Ag2NiV3O10 (Pm)

The starting structure is that of LiV2O5 (Pm), with the V on one of its sites replaced by Ni, and Li replaced by Ag.

VASP relaxed the atoms and the lattice in PBE+U, with PBE PAW potentials (O, V_pv, Ni_pv, Ag), a 520 eV cutoff, Gaussian smearing of 0.05 eV, U = 3.25 eV on V d, U = 6.2 eV on Ni d and 4×7×2 k-points along the computed cell's own vectors. r2SCAN was run once at that geometry, with no U, from the same starting spins. The spins are collinear and spin–orbit coupling is left out, so no moment has an orbital part. An atom's moment is the part within a sphere round it, so the atoms' moments needn't add up to the cell's. In a test, such moments on V to Ni lay typically 0.2 to 0.4 μB from measured ordered moments.

Computing times, on virtual CPUs of a shared Intel Xeon server
Method | k-points | Work | Runs | Total CPU time
PBE+U (VASP) | 4×7×2 | 1 cell of 16 atoms, relaxed | 14 | 3.8 h
r2SCAN (VASP) | 4×7×2 | 1 cell of 16 atoms, fixed geometry | 1 | 47 min
A total includes any relaxation, mostly from another method's geometry, and further runs for band edges, spin states, other properties or references, whose cells and meshes can differ.

The atoms moved far, or the cell changed much in shape, as it relaxed. So its bonds may not be those of the starting structure. In a metal, r2SCAN tends to overstate moments. The PBE+U formation energy is against the pure elements, each relaxed by the same method but with no U on V or Ni. It includes the fitted corrections of Wang et al. (2021) that the Materials Project uses: −0.687 eV for each O, −1.700 eV for each V and −2.541 eV for each Ni. In a test on known compounds, such values lay typically 0.05 eV per atom from measured enthalpies, and over 0.18 in one case of ten. It doesn't show whether the crystal is stable against other compounds.

The crystal is monoclinic (Pm). Its 16-atom cell in fractional coordinates:
a, b, c = 5.278, 3.536, 12.003 Å; α, β, γ = 90°, 86.74°, 90°
O 0.5523 0 0.1423
O 0.4088 0.5 0.6302
O 0.3627 0.5 0.8712
O 0.6497 0 0.3927
O 0.9394 0 0.8951
O 0.0544 0.5 0.4337
O 0.0093 0.5 0.0509
O 0.0229 0 0.5657
O 0.9407 0.5 0.7356
O 0.0843 0 0.2561
V 0.1041 0.5 0.6042
V 0.0512 0.5 0.899
V 0.9558 0 0.3972
Ni 0.9053 0 0.1107
Ag 0.5844 0 0.7557
Ag 0.3745 0.5 0.2023

Spin moments in μB, in the same order of atoms:
PBE+U: 0.11 0.00 0.00 0.00 0.02 0.00 0.04 0.00 0.00 0.03 0.00 0.00 0.02 1.78 0.00 0.04
r2SCAN: 0.17 0.00 0.01 0.01 0.05 0.00 0.11 0.00 0.00 0.07 0.00 −0.06 0.00 1.66 0.00 0.02

Property | Method and value
Net spin moment of the 16-atom cell | PBE+U gives 2.14 μB, r2SCAN gives 2.14 μB
Formation energy | PBE+U gives −1.705 eV/atom
Volume | PBE+U gives 13.98 Å³ per atom

In PBE+U the state given has parallel spins, and no gap or one of under 0.1 eV. Its spins started with sizes of 3 μB on V and 1 μB on Ni. The crystal was relaxed from a start with parallel spins. No other order was tried, so the true one is left open. The relaxation kept the symmetry of the atoms and their starting spins. Any distortions of under 0.02 Å were then averaged out.